Relaxed structures: TiAl3

In TiAl3, a fraction x of the Ti atoms was replaced by Ta. Every composition used one cell of 8 atoms with 2 of these sites, and the atoms and the lattice relaxed.

TiAl3 (I4/mmm), relaxed in RPBE (SIESTA):
{"group": "I4/mmm", "cell": {"a": 3.86, "c": 8.65}, "sites": [["Al", "2b", 0, 0, 0.5], ["Al", "4d", 0, 0.5, 0.25], ["Ti", "2a", 0, 0, 0]]}

TaTiAl6 (Cmmm), relaxed in PBE (Quantum ESPRESSO):
{"group": "Cmmm", "cell": {"a": 5.44, "b": 8.61, "c": 5.439}, "sites": [["Al", "2b", 0, 0.5, 0], ["Al", "2d", 0, 0, 0.5], ["Al", "8m", 0.25, 0.25, 0.251], ["Ta", "2a", 0, 0, 0], ["Ti", "2c", 0, 0.5, 0.5]]}

TaTiAl6 (Cmmm), relaxed in RPBE (SIESTA):
{"group": "Cmmm", "cell": {"a": 5.459, "b": 8.628, "c": 5.459}, "sites": [["Al", "2b", 0, 0.5, 0], ["Al", "2d", 0, 0, 0.5], ["Al", "8m", 0.25, 0.25, 0.2508], ["Ta", "2a", 0, 0, 0], ["Ti", "2c", 0, 0.5, 0.5]]}

TaAl3 (I4/mmm), relaxed in RPBE (SIESTA):
{"group": "I4/mmm", "cell": {"a": 3.868, "c": 8.572}, "sites": [["Al", "2b", 0, 0, 0.5], ["Al", "4d", 0, 0.5, 0.25], ["Ta", "2a", 0, 0, 0]]}
